Relaxed structures: PtNiGeSi

The outermost plane of Pt on both faces of a (010) film of PtNiGeSi was replaced by Ru, Pd or Ir. The film has 16 atoms in its cell. They relaxed, at the in-plane lattice that an earlier step gave it.

A (010) film of PtNiGeSi, about 12 Å thick, relaxed in PBE:
16
Lattice="5.5241 0 0 0 3.5235 0 0 0 24.1788" pbc="T T F"
Pt 3.065 0 6.772
Si 4.488 1.762 7.289
Ge 0.92 0 7.997
Ni 2.652 1.762 8.83
Ni 5.495 1.762 9.426
Ge 3.77 0 9.959
Si 1.714 1.762 10.978
Pt 5.517 0 11.725
Pt 2.755 0 12.454
Si 4.476 1.762 13.201
Ge 1.008 0 14.22
Ni 2.733 1.762 14.753
Ni 5.414 1.762 15.349
Ge 3.682 0 16.182
Si 1.726 1.762 16.89
Pt 0.303 0 17.407

A (010) film of PtNiGeSi, about 12 Å thick, with Ru for the outermost Pt, relaxed in PBE:
16
Lattice="5.5241 0 0 0 3.5235 0 0 0 23.6219" pbc="T T F"
Ru 3.024 0 6.461
Si 4.391 1.762 7.071
Ge 0.985 0 7.725
Ni 2.654 1.762 8.576
Ni 0.008 1.762 9.148
Ge 3.777 0 9.644
Si 1.737 1.762 10.722
Pt 5.52 0 11.431
Pt 2.758 0 12.191
Si 4.499 1.762 12.9
Ge 1.015 0 13.978
Ni 2.77 1.762 14.473
Ni 5.416 1.762 15.046
Ge 3.747 0 15.896
Si 1.629 1.762 16.551
Ru 0.262 0 17.16

A (010) film of PtNiGeSi, about 12 Å thick, with Pd for the outermost Pt, relaxed in PBE:
16
Lattice="5.5241 0 0 0 3.5235 0 0 0 23.6219" pbc="T T F"
Pd 3.055 0 6.478
Si 4.504 1.762 7.083
Ge 0.906 0 7.747
Ni 2.638 1.762 8.532
Ni 5.503 1.762 9.206
Ge 3.769 0 9.667
Si 1.731 1.762 10.711
Pt 5.514 0 11.451
Pt 2.752 0 12.171
Si 4.493 1.762 12.911
Ge 1.007 0 13.955
Ni 2.741 1.762 14.416
Ni 5.4 1.762 15.089
Ge 3.668 0 15.875
Si 1.742 1.762 16.539
Pd 0.293 0 17.144

A (010) film of PtNiGeSi, about 12 Å thick, with Ir for the outermost Pt, relaxed in PBE:
16
Lattice="5.5241 0 0 0 3.5235 0 0 0 23.6219" pbc="T T F"
Ir 3.046 0 6.501
Si 4.413 1.762 7.031
Ge 0.968 0 7.735
Ni 2.657 1.762 8.57
Ni 5.516 1.762 9.134
Ge 3.775 0 9.667
Si 1.723 1.762 10.712
Pt 5.52 0 11.434
Pt 2.758 0 12.188
Si 4.486 1.762 12.909
Ge 1.013 0 13.955
Ni 2.754 1.762 14.488
Ni 5.42 1.762 15.052
Ge 3.73 0 15.887
Si 1.651 1.762 16.59
Ir 0.284 0 17.121
